NdMn2Ge9 (C2/c)

The starting structure is that of BaRh2Si9 (C2/c), with Ba replaced by Nd, Rh replaced by Mn, and Si replaced by Ge.

Method
VASP relaxed the atoms and the lattice in PBE, with PBE PAW potentials (Mn_pv, Ge_d, Nd_3), a 520 eV cutoff, Gaussian smearing of 0.1 eV and 4×4×4 k-points along the computed cell's own vectors. The spins are collinear and spin–orbit coupling is left out, so no moment has an orbital part. An atom's moment is the part within a sphere round it, so the atoms' moments needn't add up to the cell's. In a test, such moments on V to Ni lay typically 0.2 to 0.4 μB from measured ordered moments. In a test, a search of spin orders like the one below ended with antiparallel spins for three in four known antiferromagnets, and with parallel ones for seven in eight ferromagnets.

Computing times, on virtual CPUs of a shared Intel Xeon server
Method | k-points | Work | Runs | Total CPU time
PBE (VASP) | 4×4×4 | 1 cell of 24 atoms, relaxed | 7 | 22 h
A total includes any relaxation, mostly from another method's geometry, and further runs for band edges, spin states, other properties or references, whose cells and meshes can differ.

The 4f electrons of Nd are frozen in the core, as in Nd³⁺, so no computed moment includes theirs. By Hund's rules the free ion has 3.27 μB, from spin and orbit together, and a crystal's field can lower that. The PBE formation energy is against the pure elements, each relaxed by the same method, and has no fitted corrections. In a test on known compounds, such values lay typically 0.05 eV per atom from measured enthalpies, and over 0.18 in one case of ten. It doesn't show whether the crystal is stable against other compounds.

Results
Net spin moment of the 24-atom cell, without the 4f electrons of Nd: PBE gives 0.00 μB
Formation energy: PBE gives 0.008 eV/atom
Volume: PBE gives 19.53 Å³ per atom

In PBE the state given has antiparallel spins that cancel, and no gap or one of under 0.1 eV. Its spins started with sizes of 4 μB on Mn. The crystal was first relaxed from a start with parallel spins, and two other patterns of signs were then tried at that geometry. The lower lay 2 meV per atom of Mn below the first state, so it was relaxed in its turn and is the one given. The first had parallel spins, with a net moment of 6.02 μB for this cell. So small a difference leaves the true order open. The relaxation kept the symmetry of the atoms and their starting spins. Any distortions of under 0.02 Å were then averaged out.

Structure
The crystal is monoclinic (C2/c). Its 24-atom cell in JSON:
{"lattice_angstrom": [[3.2168, -11.4389, 0.0172], [3.2168, 11.4389, 0.0172], [0.0023, 0.0, 6.3697]], "species": ["Mn", "Mn", "Mn", "Mn", "Ge", "Ge", "Ge", "Ge", "Ge", "Ge", "Ge", "Ge", "Ge", "Ge", "Ge", "Ge", "Ge", "Ge", "Ge", "Ge", "Ge", "Ge", "Nd", "Nd"], "fractional": [[0.9324, 0.0676, 0.25], [0.0676, 0.9324, 0.75], [0.5679, 0.4321, 0.25], [0.4321, 0.5679, 0.75], [0.8398, 0.1563, 0.4629], [0.8437, 0.1602, 0.0371], [0.1602, 0.8437, 0.5371], [0.1563, 0.8398, 0.9629], [0.4395, 0.1298, 0.2445], [0.8702, 0.5605, 0.2555], [0.5605, 0.8702, 0.7555], [0.1298, 0.4395, 0.7445], [0.1777, 0.0914, 0.3923], [0.9086, 0.8223, 0.1077], [0.8223, 0.9086, 0.6077], [0.0914, 0.1777, 0.8923], [0.5865, 0.6738, 0.0983], [0.3262, 0.4135, 0.4017], [0.4135, 0.3262, 0.9017], [0.6738, 0.5865, 0.5983], [0.748, 0.252, 0.25], [0.252, 0.748, 0.75], [0.3369, 0.6631, 0.25], [0.6631, 0.3369, 0.75]]}

Spin moments in μB, without the 4f electrons of Nd, in the same order of atoms:
PBE: 2.30 −2.30 1.46 −1.45 −0.03 −0.03 0.03 0.03 −0.03 −0.03 0.03 0.03 0.00 0.00 0.00 0.00 −0.02 −0.02 0.02 0.02 −0.01 0.01 −0.02 0.02